Relaxed structures: Ni5Al

In Ni5Al, every Ni atom was replaced by Co, Cu or Au. Each began in the structure of Ni5Al, and the atoms and the lattice relaxed within its symmetry.

Co5Al (Cmmm), spin-polarized, relaxed in PBEsol (doubtful: two programs disagree under PBEsol):
{"group": "Cmmm", "cell": {"a": 3.509, "b": 10.52, "c": 3.491}, "sites": [["Al", "2c", 0, 0.5, 0.5], ["Co", "2a", 0, 0, 0], ["Co", "4i", 0, 0.3287, 0], ["Co", "4j", 0, 0.1729, 0.5]]}

Cu5Al (Cmmm), relaxed in PBEsol:
{"group": "Cmmm", "cell": {"a": 3.615, "b": 10.751, "c": 3.628}, "sites": [["Al", "2c", 0, 0.5, 0.5], ["Cu", "2a", 0, 0, 0], ["Cu", "4i", 0, 0.3311, 0], ["Cu", "4j", 0, 0.1666, 0.5]]}

Au5Al (Cmmm), unstable to distortion according to a learned potential, relaxed in PBEsol:
{"group": "Cmmm", "cell": {"a": 3.963, "b": 12.143, "c": 4.145}, "sites": [["Al", "2c", 0, 0.5, 0.5], ["Au", "2a", 0, 0, 0], ["Au", "4i", 0, 0.334, 0], ["Au", "4j", 0, 0.1577, 0.5]]}

Au5Al (Cmmm), unstable to distortion according to a learned potential, relaxed in HSE12s:
{"group": "Cmmm", "cell": {"a": 4.026, "b": 12.209, "c": 4.173}, "sites": [["Al", "2c", 0, 0.5, 0.5], ["Au", "2a", 0, 0, 0], ["Au", "4i", 0, 0.3345, 0], ["Au", "4j", 0, 0.1577, 0.5]]}

Au5Al (Cmmm), unstable to distortion according to a learned potential, relaxed in HSE06:
{"group": "Cmmm", "cell": {"a": 4.007, "b": 12.234, "c": 4.178}, "sites": [["Al", "2c", 0, 0.5, 0.5], ["Au", "2a", 0, 0, 0], ["Au", "4i", 0, 0.3341, 0], ["Au", "4j", 0, 0.1571, 0.5]]}

Cu5Al (Cmmm), held on the lattice of Ni5Al, relaxed in r2SCAN:
{"group": "Cmmm", "cell": {"a": 3.525, "b": 10.504, "c": 3.504}, "sites": [["Al", "2c", 0, 0.5, 0.5], ["Cu", "2a", 0, 0, 0], ["Cu", "4i", 0, 0.3315, 0], ["Cu", "4j", 0, 0.1664, 0.5]]}

Cu5Al (Cmmm), held on the lattice of Ni5Al, relaxed in PBEsol:
{"group": "Cmmm", "cell": {"a": 3.519, "b": 10.465, "c": 3.487}, "sites": [["Al", "2c", 0, 0.5, 0.5], ["Cu", "2a", 0, 0, 0], ["Cu", "4i", 0, 0.3314, 0], ["Cu", "4j", 0, 0.1664, 0.5]]}
